Relaxed structures: ZrGeO4

Superlattices of ZrGeO4 and ZrHfO4 were built with (110) interfaces. Each has n planes of Ge and then n of Hf, and n was varied. Each stands free: its atoms and lattice relaxed, so the two kinds of layer share one in-plane lattice. The two pure crystals are given unstrained, in the same structure.

ZrGeO4 (I41/a), relaxed in LAK (VASP):
{"group": "I4_1/a", "origin": 2, "cell": {"a": 4.923, "c": 10.733}, "sites": [["Ge", "4b", 0, 0.25, 0.625], ["O", "16f", 0.1738, 0.4824, 0.2939], ["Zr", "4a", 0, 0.25, 0.125]]}

Zr2HfGeO8 (I-4), 1 + 1 superlattice, relaxed in r2SCAN (VASP) (doubtful: two programs disagree under PBEsol):
{"group": "I-4", "cell": {"a": 5.001, "c": 10.473}, "sites": [["Ge", "2b", 0, 0, 0.5], ["Hf", "2d", 0, 0.5, 0.75], ["O", "8g", 0.1953, 0.1995, 0.8398], ["O", "8g", 0.2139, 0.214, 0.5894], ["Zr", "2a", 0, 0, 0], ["Zr", "2c", 0, 0.5, 0.25]]}

Zr2HfGeO8 (I-4), 1 + 1 superlattice, relaxed in PBEsol (VASP) (doubtful: two programs disagree under PBEsol):
{"group": "I-4", "cell": {"a": 4.988, "c": 10.41}, "sites": [["Ge", "2b", 0, 0, 0.5], ["Hf", "2d", 0, 0.5, 0.75], ["O", "8g", 0.1968, 0.1996, 0.841], ["O", "8g", 0.2134, 0.216, 0.5907], ["Zr", "2a", 0, 0, 0], ["Zr", "2c", 0, 0.5, 0.25]]}

Zr2HfGeO8 (I-4), 1 + 1 superlattice, relaxed in LAK (VASP):
{"group": "I-4", "cell": {"a": 5.039, "c": 10.608}, "sites": [["Ge", "2b", 0, 0, 0.5], ["Hf", "2d", 0, 0.5, 0.75], ["O", "8g", 0.1951, 0.2003, 0.8384], ["O", "8g", 0.2146, 0.7838, 0.4117], ["Zr", "2a", 0, 0, 0], ["Zr", "2c", 0, 0.5, 0.25]]}

Zr2HfGeO8 (I-4), 1 + 1 superlattice, relaxed in LDA (SIESTA):
{"group": "I-4", "cell": {"a": 4.961, "c": 10.323}, "sites": [["Ge", "2b", 0, 0, 0.5], ["Hf", "2d", 0, 0.5, 0.75], ["O", "8g", 0.1978, 0.2019, 0.8423], ["O", "8g", 0.2159, 0.7837, 0.4075], ["Zr", "2a", 0, 0, 0], ["Zr", "2c", 0, 0.5, 0.25]]}

Zr2HfGeO8 (P-1), 2 + 2 superlattice, relaxed in r2SCAN (VASP):
{"group": "P-1", "cell": {"a": 6.286, "b": 6.363, "c": 7.163, "alpha": 88.39, "beta": 87.91, "gamma": 67.29}, "sites": [["Ge", "2i", 0.4964, 0.2425, 0.6286], ["Hf", "2i", 0.0152, 0.2418, 0.889], ["O", "2i", 0.0329, 0.3761, 0.6405], ["O", "2i", 0.1305, 0.9106, 0.8427], ["O", "2i", 0.1383, 0.3176, 0.1185], ["O", "2i", 0.199, 0.8918, 0.4143], ["O", "2i", 0.3255, 0.616, 0.088], ["O", "2i", 0.3593, 0.5425, 0.6695], ["O", "2i", 0.3832, 0.2115, 0.4107], ["O", "2i", 0.4259, 0.1252, 0.8432], ["Zr", "2i", 0.0018, 0.2613, 0.3839], ["Zr", "2i", 0.4977, 0.7303, 0.8644]]}

Zr2HfGeO8 (P-1), 2 + 2 superlattice, relaxed in PBEsol (VASP):
{"group": "P-1", "cell": {"a": 6.262, "b": 6.32, "c": 7.143, "alpha": 88.37, "beta": 87.91, "gamma": 67.45}, "sites": [["Ge", "2i", 0.4967, 0.2418, 0.6288], ["Hf", "2i", 0.0138, 0.2426, 0.8898], ["O", "2i", 0.0355, 0.3757, 0.6402], ["O", "2i", 0.1291, 0.9087, 0.844], ["O", "2i", 0.1383, 0.321, 0.1185], ["O", "2i", 0.1969, 0.892, 0.4139], ["O", "2i", 0.3283, 0.6175, 0.0905], ["O", "2i", 0.3589, 0.5446, 0.6689], ["O", "2i", 0.3831, 0.2094, 0.4095], ["O", "2i", 0.4247, 0.1241, 0.845], ["Zr", "2i", 0.0017, 0.2617, 0.3836], ["Zr", "2i", 0.4969, 0.731, 0.865]]}
